Relaxed structures: MgGeP2

Superlattices of MgGeP2 and CdGeP2 were built with (0001) interfaces. Each has n planes of Mg and then n of Cd, and n was varied. Each stands free: its atoms and lattice relaxed, so the two kinds of layer share one in-plane lattice. The two pure crystals are given unstrained, in the same structure.

MgGeP2 (R3m), relaxed in r2SCAN (VASP):
{"group": "R3m", "cell": {"a": 3.964, "c": 19.808}, "sites": [["Ge", "3a", 0, 0, 0.4914], ["Mg", "3a", 0, 0, 0.0057], ["P", "3a", 0, 0, 0.3794], ["P", "3a", 0, 0, 0.8735]]}

MgGeP2 (R3m), relaxed in PBEsol (VASP):
{"group": "R3m", "cell": {"a": 3.955, "c": 19.816}, "sites": [["Ge", "3a", 0, 0, 0.5082], ["Mg", "3a", 0, 0, 0.9948], ["P", "3a", 0, 0, 0.1264], ["P", "3a", 0, 0, 0.6206]]}

MgCdGe2P4 (R3m), 1 + 1 superlattice, relaxed in PBEsol (VASP):
{"group": "R3m", "cell": {"a": 3.983, "c": 39.45}, "sites": [["Cd", "3a", 0, 0, 0.4987], ["Ge", "3a", 0, 0, 0.2541], ["Ge", "3a", 0, 0, 0.7531], ["Mg", "3a", 0, 0, 0.9968], ["P", "3a", 0, 0, 0.0631], ["P", "3a", 0, 0, 0.3106], ["P", "3a", 0, 0, 0.5635], ["P", "3a", 0, 0, 0.8102]]}

MgCdGe2P4 (R3m), 2 + 2 superlattice, relaxed in r2SCAN (VASP):
{"group": "R3m", "cell": {"a": 3.993, "c": 79.227}, "sites": [["Cd", "3a", 0, 0, 0.4995], ["Cd", "3a", 0, 0, 0.749], ["Ge", "3a", 0, 0, 0.1267], ["Ge", "3a", 0, 0, 0.3763], ["Ge", "3a", 0, 0, 0.6271], ["Ge", "3a", 0, 0, 0.8775], ["Mg", "3a", 0, 0, 0.2487], ["Mg", "3a", 0, 0, 0.998], ["P", "3a", 0, 0, 0.0313], ["P", "3a", 0, 0, 0.1549], ["P", "3a", 0, 0, 0.2817], ["P", "3a", 0, 0, 0.4046], ["P", "3a", 0, 0, 0.5322], ["P", "3a", 0, 0, 0.6552], ["P", "3a", 0, 0, 0.7817], ["P", "3a", 0, 0, 0.9055]]}

MgCdGe2P4 (R3m), 2 + 2 superlattice, relaxed in PBEsol (VASP):
{"group": "R3m", "cell": {"a": 3.98, "c": 78.967}, "sites": [["Cd", "3a", 0, 0, 0.4994], ["Cd", "3a", 0, 0, 0.7492], ["Ge", "3a", 0, 0, 0.1266], ["Ge", "3a", 0, 0, 0.3765], ["Ge", "3a", 0, 0, 0.627], ["Ge", "3a", 0, 0, 0.8771], ["Mg", "3a", 0, 0, 0.2486], ["Mg", "3a", 0, 0, 0.9983], ["P", "3a", 0, 0, 0.0315], ["P", "3a", 0, 0, 0.1551], ["P", "3a", 0, 0, 0.2816], ["P", "3a", 0, 0, 0.4051], ["P", "3a", 0, 0, 0.5318], ["P", "3a", 0, 0, 0.6553], ["P", "3a", 0, 0, 0.7817], ["P", "3a", 0, 0, 0.9053]]}

CdGeP2 (R3m), relaxed in r2SCAN (VASP):
{"group": "R3m", "cell": {"a": 4.028, "c": 19.786}, "sites": [["Cd", "3a", 0, 0, 0.996], ["Ge", "3a", 0, 0, 0.5066], ["P", "3a", 0, 0, 0.1275], ["P", "3a", 0, 0, 0.6199]]}
